Computed properties of CaLaZnTaO6 (Cm)

CaLaZnTaO6 was modelled from BaLaZnNbO6 (P1) by replacing Ba by Ca, then replacing Nb by Ta.

We optimised the atoms and lattice with plane-wave PBEsol in our DFT code, keeping the symmetry. For comparison we relaxed it with the hybrid HSE06 (VASP) and the hybrid HISS+SOC (our DFT code).

Computing times, on virtual CPUs of a shared AMD EPYC server
Method | k-points | One run
PBEsol (our DFT code) | 6×5×5 | 48 s on 1 CPU
r2SCAN (our DFT code) | 6×5×5 | 50 s on 1 CPU
HISS+SOC (our DFT code) | 3×3×3 | 2.8 min on 2 CPUs
HSE06 (VASP) | 3×3×3 | not given
One run is the wall time to compute the 10-atom cell from scratch, at fixed geometry with those k-points, plus any analysis of its bands, orbitals and charges, which differs between methods. Semilocal runs correct the energies, forces and stresses of HISS+SOC (our DFT code) and HSE06 (VASP) for a coarse k-mesh, and a single run's time leaves them out.

A static permittivity above about 25 can be sensitive to the pseudopotential for Ta. Programs then differ by 10 to 40%, and two that agree can share an error. HISS is a doubly range-separated hybrid on PBE, with exact exchange only at middle range. The HSE06 k-mesh is coarse, which can put its gap about 0.05 eV off.

The crystal is monoclinic, Cm (No. 8), with a = 9.691 Å, b = 5.562 Å, c = 5.581 Å, β = 125.0°. Its sites are O 4b (0.187, 0.252, 0.951), 4b (0.302, 0.256, 0.551), 2a (0.983, 0, 0.380), 2a (0.505, 0, 0.108); Zn 2a (0.245, 0, 0.749); Ta 2a (0.747, 0, 0.250); Ca 2a (0.994, 0, 0.976); La 2a (0.497, 0, 0.515). Ca has 5 O at 2.32 to 2.42 Å; La has 5 O at 2.32 to 2.47 Å; Ta has 6 O at 1.97 to 2.00 Å.

Band gap (eV): PBEsol gives 3.70, HSE06 gives 5.53, HISS+SOC gives 6.35
Formation energy (eV/atom): PBEsol gives −2.877, HSE06 gives −2.953
Volume per atom (Å³): PBEsol gives 12.32, HSE06 gives 12.52, HISS+SOC gives 12.35
Mean static permittivity: PBEsol gives 60.4
Bulk modulus (GPa): PBEsol gives 154, HISS+SOC gives 164
Harmonic-mean electron mass (m_e): HISS+SOC gives 1.608

In PBEsol the valence edge is mainly O p.

At 0 K, PBEsol finds no imaginary vibration at the zone centre, though the machine-learned potential SevenNet-0+D3(BJ) finds it unstable, with imaginary vibration in a supercell of 80 atoms (down to 102i cm⁻¹).